Relaxed structures from a DFT study of H on P's site in GaP (F-43m)

They can include metastable forms and reference structures, such as a clean host or a free molecule. Learned potentials proposed many of the starting structures, and made any amorphous part.

A periodic cell (Ga27HP26, charge +1, atomic moments summing to 0.5 μB), relaxed in r2SCAN:
54
Lattice="-8.178 0 8.178 0 8.178 8.178 -8.178 8.178 0" pbc="T T T"
Ga -8.122 10.82 2.722
Ga -5.48 8.236 2.794
P -4.057 4.059 4.053
P -6.801 6.786 4.084
P -9.495 9.46 4.057
Ga -5.41 5.44 5.405
Ga -10.851 10.89 5.394
Ga -8.152 8.129 5.468
P -6.828 4.078 6.755
P -9.536 6.785 6.819
P -4.058 6.781 6.789
P -12.234 9.481 6.762
P -6.785 9.508 6.8
P -9.505 12.227 6.785
Ga -5.254 2.895 7.934
Ga -10.859 13.611 8.134
Ga -13.621 5.448 8.172
Ga -8.161 5.433 8.17
Ga -5.423 8.149 8.154
Ga -10.887 8.157 8.188
Ga -8.143 10.874 8.158
P -9.489 4.023 9.511
P -6.786 6.784 9.515
P -12.311 6.853 9.538
P -9.509 9.515 9.52
P -4.063 9.51 9.514
P -12.231 12.228 9.533
P -6.791 12.242 9.52
P -9.498 14.974 9.519
H -14.745 9.336 10.375
Ga -10.893 5.441 10.868
Ga -8.153 8.145 10.873
Ga -10.862 10.857 10.896
Ga -5.425 10.879 10.869
Ga -13.615 13.603 10.876
Ga -8.14 13.604 10.883
Ga -10.894 16.319 10.867
P -9.515 6.777 12.231
P -6.791 9.514 12.224
P -14.936 12.198 12.232
P -9.524 12.257 12.238
P -12.247 14.955 12.237
P -12.223 9.524 12.274
Ga -10.88 8.133 13.593
Ga -5.451 8.14 13.574
Ga -13.583 10.875 13.638
Ga -8.165 10.867 13.566
Ga -16.342 13.584 13.579
Ga -10.887 13.609 13.617
P -9.546 9.538 14.933
P -12.249 12.262 14.994
P -14.976 14.969 14.963
Ga -8.258 8.128 16.223
Ga -10.89 10.882 16.332

A periodic cell (Ga64HP63, charge +2), relaxed in r2SCAN:
128
Lattice="-10.904 0 10.904 0 10.904 10.904 -10.904 10.904 0" pbc="T T T"
Ga -2.746 2.748 0.023
Ga -2.74 0.028 2.737
Ga -5.448 2.727 2.726
Ga -2.72 5.448 2.73
Ga -5.423 8.147 2.74
Ga -7.922 10.654 2.99
P -4.084 4.087 4.084
P -6.812 6.804 4.085
P -9.574 9.518 4.106
P -12.232 12.278 4.053
Ga -2.707 2.734 5.431
Ga -5.441 5.449 5.449
Ga -0.007 5.448 5.443
Ga -13.631 8.185 5.45
Ga -2.726 8.168 5.448
Ga -8.154 8.154 5.471
Ga -10.918 10.93 5.465
Ga -5.43 10.883 5.471
Ga -8.203 13.652 5.469
P -6.813 4.086 6.806
P -9.544 6.814 6.813
P -4.088 6.812 6.812
P -12.265 9.544 6.81
P -6.814 9.54 6.82
P -14.978 12.264 6.799
P -9.537 12.267 6.817
P -12.263 14.989 6.808
Ga -0.018 8.148 8.145
Ga -5.427 2.742 8.15
Ga -2.724 5.448 8.163
Ga -13.633 5.457 8.179
Ga -8.157 5.47 8.157
Ga -10.902 8.187 8.178
Ga -5.449 8.172 8.172
Ga -13.627 10.906 8.177
Ga -8.178 10.905 8.182
Ga -2.749 10.883 8.152
Ga -10.905 13.631 8.174
Ga -5.458 13.627 8.181
Ga -8.178 16.353 8.177
P -9.581 4.111 9.52
P -12.268 6.822 9.534
P -6.816 6.82 9.54
P -14.993 9.541 9.537
P -9.542 9.545 9.539
P -4.096 9.54 9.538
P -17.716 12.24 9.534
P -12.264 12.266 9.534
P -6.818 12.268 9.541
P -14.984 14.989 9.537
P -9.539 14.988 9.533
P -12.265 17.707 9.535
Ga -0.266 10.661 10.647
Ga -7.973 2.961 10.69
Ga -10.926 5.477 10.923
Ga -5.434 5.468 10.88
Ga -13.627 8.183 10.903
Ga -8.178 8.188 10.901
Ga -2.746 8.154 10.877
Ga -16.321 10.914 10.91
Ga -10.905 10.907 10.903
Ga -5.46 10.904 10.9
Ga -13.617 13.629 10.894
Ga -8.181 13.632 10.904
Ga -10.907 16.338 10.892
Ga -5.454 16.352 10.902
Ga -8.19 19.042 10.91
P -17.706 9.522 12.236
P -12.255 4.082 12.27
P -14.984 6.806 12.257
P -9.538 6.823 12.261
P -12.262 9.538 12.264
P -6.816 9.544 12.266
P -14.973 12.265 12.264
P -9.54 12.266 12.264
P -4.095 12.266 12.26
P -17.705 15.012 12.3
P -12.266 14.988 12.263
P -6.809 14.987 12.264
P -14.994 17.718 12.267
P -9.539 17.691 12.261
P -12.287 20.423 12.296
H -20.784 12.728 12.597
Ga -8.201 5.475 13.648
Ga -10.905 8.176 13.629
Ga -5.454 8.187 13.627
Ga -13.617 10.897 13.628
Ga -8.18 10.907 13.629
Ga -21.752 13.611 13.568
Ga -16.317 13.622 13.616
Ga -10.901 13.627 13.624
Ga -8.169 16.339 13.629
Ga -13.624 16.353 13.621
Ga -10.891 19.039 13.613
P -12.266 6.813 14.99
P -14.986 9.539 14.989
P -9.54 9.536 14.986
P -17.698 12.305 15.015
P -12.266 12.266 14.988
P -6.81 12.266 14.986
P -20.452 14.984 14.978
P -14.991 14.999 14.992
P -9.539 14.988 14.988
P -17.716 17.724 14.99
P -12.27 17.718 14.992
P -14.99 20.45 14.988
Ga -10.906 10.896 16.337
Ga -13.626 13.628 16.347
Ga -8.169 13.63 16.34
Ga -10.898 16.352 16.346
Ga -8.179 8.182 16.351
Ga -5.452 10.907 16.351
Ga -16.36 16.36 16.355
P -12.266 9.539 17.707
P -14.992 12.273 17.715
P -9.542 12.266 17.692
P -17.715 14.993 17.718
P -12.271 14.999 17.712
P -20.438 17.71 17.708
P -14.991 17.721 17.714
P -17.718 20.447 17.717
Ga -8.189 10.916 19.042
Ga -10.895 13.623 19.037
Ga -16.356 19.084 19.078
P -12.294 12.306 20.418
P -14.995 14.993 20.439
P -17.717 17.719 20.44
P -20.419 20.428 20.428

A periodic cell (Ga64HP63), relaxed in r2SCAN:
128
Lattice="-10.904 0 10.904 0 10.904 10.904 -10.904 10.904 0" pbc="T T T"
Ga -8.173 5.46 2.725
Ga -2.733 5.462 2.732
Ga -10.882 8.232 2.7
Ga -5.456 8.187 2.734
Ga -0.175 2.9 2.907
Ga -8.136 10.903 2.874
P -4.08 4.078 4.088
P -6.803 6.806 4.099
P -9.507 9.495 4.148
P -12.26 12.225 4.114
Ga -5.445 5.443 5.458
Ga -8.156 8.144 5.497
Ga -10.864 10.874 5.48
Ga -5.399 10.886 5.508
Ga -13.637 13.636 5.478
Ga -8.143 13.597 5.48
Ga -10.904 16.368 5.478
P -6.813 4.079 6.814
P -9.542 6.793 6.831
P -4.079 6.807 6.819
P -12.271 9.537 6.819
P -6.788 9.519 6.847
P -15.004 12.254 6.823
P -9.528 12.259 6.836
P -12.262 14.992 6.832
Ga -8.178 5.431 8.187
Ga -10.905 8.173 8.177
Ga -5.431 8.156 8.21
Ga -13.632 10.9 8.185
Ga -8.162 10.89 8.191
Ga -16.383 13.62 8.2
Ga -10.896 13.626 8.191
Ga -13.633 16.362 8.199
P -9.578 4.075 9.503
P -12.282 6.818 9.532
P -15.006 9.542 9.543
P -9.54 9.532 9.542
P -17.763 12.233 9.54
P -12.265 12.262 9.545
P -6.804 12.268 9.542
P -15.003 14.979 9.549
P -9.534 14.996 9.545
P -12.25 17.732 9.548
P -6.819 6.792 9.554
P -4.065 9.543 9.552
Ga -10.612 0.37 10.861
Ga -8.564 2.41 10.874
Ga -16.359 5.46 10.9
Ga -10.889 5.464 10.867
Ga -19.078 8.208 10.911
Ga -13.634 8.184 10.899
Ga -8.178 8.172 10.906
Ga -16.376 10.903 10.908
Ga -10.899 10.9 10.905
Ga -5.444 10.903 10.903
Ga -13.631 13.624 10.91
Ga -8.172 13.628 10.904
Ga -16.427 16.275 10.921
Ga -10.894 16.363 10.91
Ga -13.553 19.148 10.921
P -12.273 4.096 12.229
P -17.889 14.811 12.2
P -14.992 17.712 12.232
P -12.095 20.605 12.201
P -14.995 6.821 12.266
P -9.544 6.805 12.263
P -12.269 9.54 12.265
P -6.808 9.537 12.261
P -17.738 9.569 12.305
P -15.002 12.261 12.265
P -9.539 12.268 12.265
P -4.08 12.27 12.262
P -12.265 14.997 12.263
P -6.812 14.997 12.264
P -9.53 17.733 12.265
H -19.989 11.948 13.101
Ga -10.898 8.18 13.622
Ga -13.634 10.905 13.629
Ga -8.175 10.9 13.621
Ga -2.682 10.895 13.576
Ga -16.403 13.617 13.606
Ga -10.905 13.634 13.627
Ga -5.452 13.628 13.623
Ga -19.069 16.31 13.579
Ga -13.638 16.367 13.615
Ga -16.341 19.067 13.61
P -12.261 17.752 14.948
P -12.252 6.806 14.991
P -14.978 9.531 15.002
P -9.539 9.54 14.987
P -12.268 12.267 14.985
P -6.812 12.265 14.983
P -20.406 14.985 15.019
P -15.018 14.992 14.954
P -9.537 14.998 14.982
P -17.717 17.69 14.955
P -14.961 20.445 14.95
P -17.643 12.245 15.076
Ga -8.17 8.157 16.323
Ga -5.429 10.898 16.32
Ga -13.651 13.638 16.323
Ga -8.179 13.629 16.347
Ga -16.354 16.353 16.342
Ga -10.904 16.387 16.317
Ga -13.622 19.085 16.339
Ga -13.617 8.171 16.36
Ga -10.901 10.909 16.351
P -12.255 9.538 17.717
P -14.96 12.273 17.742
P -9.537 12.268 17.707
P -17.71 15.001 17.727
P -12.292 15.028 17.652
P -20.432 17.73 17.727
P -14.995 17.727 17.7
P -17.694 20.423 17.665
Ga -10.943 13.671 19.01
Ga -19.05 21.776 19.03
Ga -13.607 10.902 19.089
Ga -16.346 13.635 19.084
Ga -19.075 16.363 19.09
Ga -13.633 16.363 19.058
Ga -21.793 19.111 19.103
Ga -16.355 19.085 19.071
P -12.256 12.301 20.4
P -14.989 15.009 20.44
P -20.418 20.49 20.445
P -17.719 17.738 20.45
Ga -13.636 13.613 21.772

A periodic cell (Ga64HP63, charge -2), relaxed in r2SCAN:
128
Lattice="-10.904 0 10.904 0 10.904 10.904 -10.904 10.904 0" pbc="T T T"
Ga -5.428 2.711 2.718
Ga -8.177 5.451 2.728
Ga -10.908 8.178 2.741
Ga -13.554 10.919 2.742
Ga -8.479 11.177 2.805
P -12.078 12.296 3.935
P -4.054 4.07 4.067
P -6.811 6.809 4.09
P -9.553 9.508 4.131
Ga -5.429 5.429 5.428
Ga -10.938 10.895 5.432
Ga -13.547 13.563 5.35
Ga -8.177 2.722 5.457
Ga -10.904 5.453 5.466
Ga -13.627 8.19 5.471
Ga -8.182 8.169 5.454
Ga -16.346 10.905 5.463
P -6.811 4.089 6.811
P -9.544 6.824 6.826
P -4.084 6.799 6.804
P -6.808 9.538 6.816
P -12.287 9.56 6.849
P -14.997 12.284 6.818
P -9.529 12.26 6.801
P -12.251 14.951 6.773
Ga -13.629 16.306 8.139
Ga -10.905 19.011 8.118
Ga -10.894 2.732 8.2
Ga -13.62 5.466 8.206
Ga -8.178 5.461 8.167
Ga -16.366 8.198 8.207
Ga -10.915 8.187 8.189
Ga -5.447 8.174 8.174
Ga -19.098 10.921 8.228
Ga -13.668 10.911 8.204
Ga -8.176 10.908 8.176
Ga -16.433 13.603 8.236
Ga -10.891 13.614 8.166
P -9.559 4.154 9.514
P -6.807 6.814 9.541
P -4.081 9.532 9.539
P -12.271 12.269 9.547
P -15.003 14.975 9.534
P -9.537 14.983 9.544
P -12.278 17.676 9.513
P -12.284 6.852 9.569
P -9.535 9.543 9.55
P -15.052 9.586 9.59
P -6.8 12.262 9.55
P -17.889 12.34 9.68
Ga -10.924 21.678 10.849
Ga -10.95 5.442 10.922
Ga -16.338 5.459 10.916
Ga -19.086 8.22 10.939
Ga -13.669 8.203 10.919
Ga -8.175 8.172 10.915
Ga -10.907 10.905 10.909
Ga -5.426 10.91 10.918
Ga -13.645 13.622 10.914
Ga -8.168 13.628 10.909
Ga -16.358 16.342 10.91
Ga -10.903 16.35 10.904
Ga -13.645 19.037 10.891
Ga -13.538 2.756 10.962
Ga -16.466 10.944 10.95
Ga -8.511 2.826 11.163
H -20.805 11.403 11.853
P -12.302 20.379 12.247
P -12.094 3.975 12.344
P -15.002 6.827 12.293
P -9.527 6.803 12.275
P -12.268 9.544 12.277
P -6.801 9.544 12.271
P -15.017 12.274 12.283
P -9.538 12.266 12.273
P -4.046 12.261 12.271
P -17.711 15.013 12.277
P -12.272 14.989 12.272
P -6.805 14.988 12.274
P -15.001 17.704 12.271
P -9.546 17.714 12.273
P -17.87 9.671 12.351
Ga -20.91 13.272 13.259
Ga -13.562 5.383 13.566
Ga -16.427 8.239 13.609
Ga -10.893 8.167 13.627
Ga -13.642 10.909 13.633
Ga -8.171 10.904 13.635
Ga -10.906 13.629 13.635
Ga -13.635 16.352 13.644
Ga -16.326 19.104 13.643
Ga -16.381 13.637 13.663
Ga -19.024 16.381 13.67
P -12.255 6.784 14.971
P -14.997 9.534 14.993
P -9.537 9.541 14.997
P -12.27 12.267 15
P -6.807 12.266 14.995
P -20.356 14.942 14.954
P -14.994 14.998 15.015
P -9.542 14.99 14.999
P -12.275 17.713 15.008
P -17.679 17.761 15.023
P -14.965 20.468 14.998
P -17.685 12.258 15.05
Ga -13.623 8.153 16.33
Ga -21.776 16.278 16.278
Ga -16.328 10.915 16.377
Ga -10.903 10.902 16.362
Ga -13.629 13.634 16.373
Ga -19.014 13.655 16.389
Ga -16.34 16.373 16.388
Ga -19.072 19.095 16.375
P -12.269 9.519 17.706
P -9.543 12.267 17.726
P -12.267 14.995 17.737
P -20.435 17.66 17.67
P -17.723 20.471 17.747
P -14.964 12.26 17.751
P -17.676 15.007 17.778
P -14.987 17.739 17.753
Ga -13.596 10.905 19.103
Ga -16.311 13.634 19.123
Ga -19.069 16.367 19.103
P -20.467 20.357 20.375
P -12.236 12.247 20.467
P -14.95 14.988 20.488
P -17.72 17.736 20.482

A periodic cell (Ga64HP63, charge -3, atomic moments summing to 0.6 μB), relaxed in r2SCAN:
128
Lattice="-10.904 0 10.904 0 10.904 10.904 -10.904 10.904 0" pbc="T T T"
Ga -10.648 13.104 2.455
Ga -5.44 2.72 2.724
Ga -8.183 5.468 2.726
Ga -10.917 8.203 2.764
P -4.074 4.085 4.083
P -6.814 6.83 4.085
P -9.539 9.533 4.116
P -12.249 12.216 4.071
Ga -5.446 5.46 5.436
Ga -13.577 13.611 5.406
Ga -8.176 2.72 5.46
Ga -10.908 5.439 5.475
Ga -8.204 8.176 5.458
Ga -10.931 10.847 5.462
Ga -16.36 10.892 5.468
P -6.804 4.093 6.81
P -9.535 6.786 6.846
P -4.08 6.816 6.814
P -6.811 9.542 6.809
P -14.951 12.259 6.786
P -9.543 12.255 6.797
P -12.239 14.995 6.789
P -12.28 9.501 6.861
Ga -16.299 13.635 8.132
Ga -13.631 5.43 8.199
Ga -8.189 5.413 8.212
Ga -10.908 8.137 8.212
Ga -16.362 8.168 8.193
Ga -5.45 8.185 8.178
Ga -19.086 10.887 8.214
Ga -13.636 10.889 8.194
Ga -8.183 10.901 8.167
Ga -10.893 13.622 8.163
Ga -13.584 16.375 8.165
P -6.81 6.809 9.541
P -9.537 9.529 9.549
P -4.076 9.541 9.542
P -17.639 12.275 9.468
P -12.26 12.263 9.543
P -6.818 12.259 9.544
P -14.959 15.009 9.524
P -9.542 14.994 9.543
P -12.236 17.75 9.538
P -9.52 4.035 9.585
P -12.258 6.77 9.579
P -14.998 9.53 9.562
Ga -13.594 2.732 10.907
Ga -16.358 5.465 10.907
Ga -13.634 8.155 10.913
Ga -8.179 8.161 10.916
Ga -19.084 8.26 10.914
Ga -16.391 10.888 10.924
Ga -10.903 10.895 10.907
Ga -5.439 10.903 10.909
Ga -18.966 13.607 10.888
Ga -13.628 13.629 10.906
Ga -8.177 13.632 10.904
Ga -16.31 16.386 10.906
Ga -10.892 16.377 10.913
Ga -13.58 19.125 10.927
Ga -10.917 5.373 10.958
Ga -21.632 11.276 11.298
H -19.366 12.515 11.973
P -12.199 3.978 12.337
P -15.006 6.82 12.286
P -9.535 6.787 12.273
P -12.265 9.532 12.271
P -6.811 9.532 12.272
P -17.818 9.654 12.321
P -14.994 12.266 12.266
P -9.539 12.262 12.27
P -4.076 12.255 12.278
P -17.654 15.032 12.252
P -12.258 14.994 12.268
P -6.817 14.993 12.273
P -14.961 17.741 12.271
P -9.54 17.747 12.276
P -12.239 20.479 12.284
Ga -19.485 11.243 13.474
Ga -13.594 5.413 13.586
Ga -16.413 8.245 13.591
Ga -10.898 8.16 13.629
Ga -13.636 10.902 13.631
Ga -8.176 10.896 13.635
Ga -10.903 13.628 13.636
Ga -19.093 16.294 13.641
Ga -13.63 16.352 13.642
Ga -16.364 19.058 13.642
Ga -16.378 13.615 13.652
Ga -13.636 21.76 13.661
P -20.481 14.875 14.892
P -12.26 6.796 14.985
P -14.999 9.542 14.991
P -9.539 9.532 14.995
P -17.758 12.236 14.957
P -12.264 12.262 14.998
P -6.811 12.26 14.996
P -14.99 14.983 15
P -9.537 14.991 14.999
P -17.732 17.691 14.993
P -12.27 17.7 15.013
P -15.018 20.412 15.02
Ga -13.619 8.178 16.346
Ga -16.377 10.941 16.323
Ga -19.072 13.631 16.31
Ga -21.747 16.311 16.289
Ga -10.899 10.901 16.367
Ga -13.631 13.626 16.373
Ga -16.361 16.341 16.365
Ga -19.08 19.064 16.363
Ga -13.638 19.058 16.379
P -12.263 9.542 17.726
P -14.997 12.256 17.72
P -9.532 12.26 17.73
P -17.731 14.985 17.726
P -12.256 14.971 17.746
P -20.453 17.719 17.721
P -15 17.696 17.741
P -17.727 20.433 17.73
Ga -13.609 10.938 19.099
Ga -16.354 13.628 19.08
Ga -10.917 13.586 19.134
Ga -19.079 16.367 19.082
Ga -21.747 19.158 19.128
P -12.254 12.224 20.493
P -15.004 14.983 20.463
P -17.739 17.734 20.467
P -20.483 20.567 20.549

A periodic cell (Ga64HP63, charge -1, atomic moments summing to 0.5 μB), relaxed in r2SCAN:
128
Lattice="-10.904 0 10.904 0 10.904 10.904 -10.904 10.904 0" pbc="T T T"
Ga -10.79 10.868 0.111
Ga -8.291 10.86 2.618
Ga -8.176 5.445 2.729
Ga -5.448 8.162 2.729
Ga -13.57 10.93 2.716
P -12.09 12.332 3.913
P -4.074 4.077 4.081
P -6.806 6.794 4.099
P -9.543 9.497 4.097
Ga -10.896 10.928 5.393
Ga -13.553 13.611 5.376
Ga -10.91 5.441 5.467
Ga -5.442 5.429 5.463
Ga -13.629 8.186 5.45
Ga -8.176 8.161 5.458
Ga -16.345 10.914 5.463
P -6.825 4.077 6.831
P -9.545 6.807 6.826
P -4.089 6.811 6.815
P -6.816 9.54 6.809
P -12.268 9.579 6.785
P -14.993 12.295 6.815
P -9.536 12.268 6.796
P -12.258 14.982 6.801
Ga -10.908 2.725 8.215
Ga -8.187 5.445 8.196
Ga -2.738 5.429 8.168
Ga -13.633 5.458 8.175
Ga -16.358 8.186 8.18
Ga -10.912 8.207 8.15
Ga -5.452 8.183 8.178
Ga -19.091 10.929 8.238
Ga -13.642 10.914 8.167
Ga -8.179 10.907 8.169
Ga -10.897 13.623 8.17
Ga -10.907 19.067 8.175
Ga -16.434 13.611 8.256
P -6.817 6.82 9.543
P -12.297 6.872 9.514
P -9.544 9.548 9.535
P -4.082 9.54 9.541
P -15.025 9.579 9.542
P -12.272 12.27 9.537
P -6.812 12.264 9.538
P -9.538 14.989 9.536
P -12.277 17.698 9.532
P -9.566 4.116 9.568
P -15.008 14.981 9.551
P -17.897 12.332 9.719
Ga -13.593 2.723 10.901
Ga -16.341 5.441 10.899
Ga -5.471 5.444 10.911
Ga -10.942 5.511 10.869
Ga -13.66 8.208 10.898
Ga -8.179 8.188 10.905
Ga -16.417 10.929 10.914
Ga -10.908 10.91 10.901
Ga -5.443 10.908 10.905
Ga -13.639 13.623 10.912
Ga -8.175 13.627 10.901
Ga -10.907 16.349 10.902
Ga -13.633 19.067 10.902
Ga -8.166 19.055 10.892
Ga -8.546 2.767 11.264
P -12.24 4.114 12.245
P -14.984 6.807 12.264
P -9.542 6.83 12.267
P -17.714 9.5 12.267
P -12.274 9.548 12.265
P -6.809 9.548 12.27
H -20.436 11.124 12.277
P -15.013 12.268 12.273
P -9.541 12.267 12.268
P -4.07 12.268 12.262
P -17.749 15.018 12.29
P -12.272 14.988 12.271
P -6.811 14.988 12.264
P -15.003 17.712 12.271
P -9.541 17.703 12.268
P -12.27 20.406 12.268
Ga -10.543 2.769 13.271
Ga -13.613 5.444 13.623
Ga -10.904 8.188 13.63
Ga -13.64 10.908 13.629
Ga -8.175 10.909 13.634
Ga -16.395 13.627 13.632
Ga -10.907 13.627 13.633
Ga -5.444 13.623 13.623
Ga -13.646 16.345 13.636
Ga -16.327 19.112 13.637
Ga -10.917 19.055 13.643
Ga -19.046 16.416 13.666
P -17.782 12.228 14.932
P -12.266 6.819 14.992
P -15 9.54 14.993
P -9.539 9.549 15
P -12.271 12.265 14.997
P -6.81 12.27 14.998
P -20.421 15.02 14.967
P -15.009 14.979 14.996
P -9.544 14.988 14.998
P -12.28 17.695 15.005
P -17.69 17.775 15.022
P -14.961 20.484 14.993
Ga -10.898 5.445 16.339
Ga -16.384 10.921 16.329
Ga -19.08 13.628 16.32
Ga -13.632 8.183 16.357
Ga -10.904 10.908 16.366
Ga -13.638 13.626 16.363
Ga -8.186 13.623 16.365
Ga -16.353 16.361 16.359
Ga -19.075 19.112 16.385
P -12.267 9.54 17.726
P -14.994 12.253 17.719
P -9.547 12.268 17.739
P -17.715 14.979 17.705
P -12.272 14.98 17.734
P -20.442 17.712 17.71
P -14.993 17.73 17.719
P -17.72 20.483 17.75
Ga -13.605 10.921 19.108
Ga -16.349 13.626 19.076
Ga -19.077 16.345 19.067
P -14.978 14.979 20.442
P -17.707 17.696 20.433
P -20.443 20.405 20.441
P -12.207 12.228 20.505

A periodic cell (Ga64HP63, charge +1, atomic moments summing to 0.5 μB), relaxed in r2SCAN:
128
Lattice="-10.904 0 10.904 0 10.904 10.904 -10.904 10.904 0" pbc="T T T"
Ga -8.176 8.181 0.012
Ga -8.178 5.451 2.729
Ga -2.748 5.47 2.738
Ga -10.895 8.179 2.731
Ga -5.453 8.178 2.733
Ga -0.196 2.894 2.891
P -4.09 4.085 4.09
P -6.815 6.812 4.091
P -9.529 9.537 4.091
P -12.274 12.225 4.103
Ga -2.738 2.736 5.466
Ga -5.453 5.457 5.454
Ga -0.012 5.46 5.465
Ga -13.631 8.178 5.453
Ga -8.173 8.177 5.453
Ga -2.73 8.181 5.458
Ga -10.873 10.882 5.474
Ga -5.446 10.898 5.461
Ga -8.158 13.601 5.473
P -6.817 4.087 6.816
P -9.549 6.818 6.809
P -4.089 6.813 6.819
P -12.269 9.541 6.818
P -6.816 9.538 6.817
P -14.994 12.257 6.818
P -9.539 12.265 6.829
P -12.266 14.988 6.82
Ga -5.442 2.739 8.171
Ga -8.17 5.473 8.156
Ga -2.726 5.46 8.181
Ga -16.357 8.177 8.18
Ga -10.902 8.18 8.179
Ga -5.449 8.182 8.177
Ga -0.004 8.188 8.189
Ga -13.627 10.902 8.186
Ga -8.172 10.899 8.186
Ga -2.745 10.898 8.162
Ga -10.903 13.63 8.188
Ga -5.457 13.626 8.176
Ga -8.179 16.356 8.183
P -9.586 4.101 9.516
P -12.271 6.817 9.539
P -6.817 6.813 9.542
P -14.994 9.539 9.544
P -9.545 9.542 9.544
P -4.087 9.541 9.545
P -17.712 12.225 9.537
P -12.269 12.267 9.543
P -6.818 12.269 9.545
P -14.99 14.99 9.546
P -9.542 14.995 9.543
P -12.262 17.72 9.548
Ga -8.038 2.88 10.717
Ga -10.927 0.048 10.879
Ga -10.904 5.484 10.911
Ga -5.445 5.459 10.896
Ga -13.631 8.179 10.909
Ga -8.174 8.188 10.899
Ga -2.716 8.187 10.902
Ga -16.34 10.883 10.937
Ga -10.904 10.908 10.907
Ga -5.46 10.9 10.9
Ga -13.625 13.63 10.908
Ga -8.181 13.633 10.906
Ga -2.762 13.615 10.883
Ga -10.903 16.355 10.909
Ga -5.462 16.359 10.903
P -12.293 4.097 12.229
P -14.999 6.815 12.264
P -9.543 6.83 12.267
P -17.722 9.539 12.283
P -12.268 9.541 12.267
P -6.818 9.542 12.272
P -14.985 12.265 12.272
P -9.542 12.269 12.269
P -4.101 12.267 12.267
P -17.728 14.977 12.297
P -12.269 14.994 12.27
P -6.816 14.994 12.268
P -14.991 17.721 12.273
P -9.54 17.718 12.27
P -12.242 20.471 12.272
H -20.006 11.838 12.715
Ga -8.191 5.476 13.624
Ga -10.911 8.187 13.636
Ga -5.455 8.179 13.63
Ga -19.082 10.915 13.637
Ga -13.626 10.9 13.637
Ga -8.181 10.908 13.63
Ga -2.746 10.896 13.613
Ga -10.905 13.632 13.63
Ga -5.461 13.632 13.631
Ga -13.628 16.356 13.632
Ga -16.341 13.602 13.653
P -12.269 6.812 14.995
P -14.993 9.538 14.995
P -9.541 9.54 14.993
P -17.71 12.252 15.006
P -12.267 12.269 14.993
P -6.817 12.268 14.995
P -20.417 14.98 14.997
P -14.996 14.997 14.992
P -9.543 14.993 14.994
P -17.721 17.715 14.993
P -12.27 17.726 14.991
P -14.995 20.444 14.995
Ga -10.907 16.359 16.348
Ga -8.184 8.176 16.354
Ga -10.911 10.9 16.351
Ga -5.459 10.903 16.353
Ga -13.636 13.626 16.352
Ga -8.18 13.633 16.351
Ga -16.357 16.355 16.358
P -12.266 9.541 17.723
P -14.999 12.271 17.715
P -9.545 12.267 17.71
P -17.723 14.996 17.721
P -12.278 15.001 17.708
P -20.445 17.718 17.724
P -14.996 17.721 17.718
P -17.722 20.44 17.718
Ga -10.93 13.617 19.046
Ga -8.197 10.894 19.061
Ga -13.635 16.357 19.08
P -12.293 12.281 20.422
P -15.005 15 20.439
P -17.725 17.727 20.446
P -20.442 20.469 20.469
